Relaxed structures: Ba2SnTiO6

In Ba2SnTiO6, every Ti atom was replaced by Zr, Nb or Ru. Each began in the structure of Ba2SnTiO6, and the atoms and the lattice relaxed within its symmetry.

Ba2SnZrO6 (P4/mmm), held on the lattice of Ba2SnTiO6, relaxed in PBE (VASP):
{"group": "P4/mmm", "cell": {"a": 5.803, "c": 4.126}, "sites": [["Ba", "2f", 0, 0.5, 0], ["O", "1a", 0, 0, 0], ["O", "1c", 0.5, 0.5, 0], ["O", "4k", 0.2489, 0.2489, 0.5], ["Sn", "1b", 0, 0, 0.5], ["Zr", "1d", 0.5, 0.5, 0.5]]}
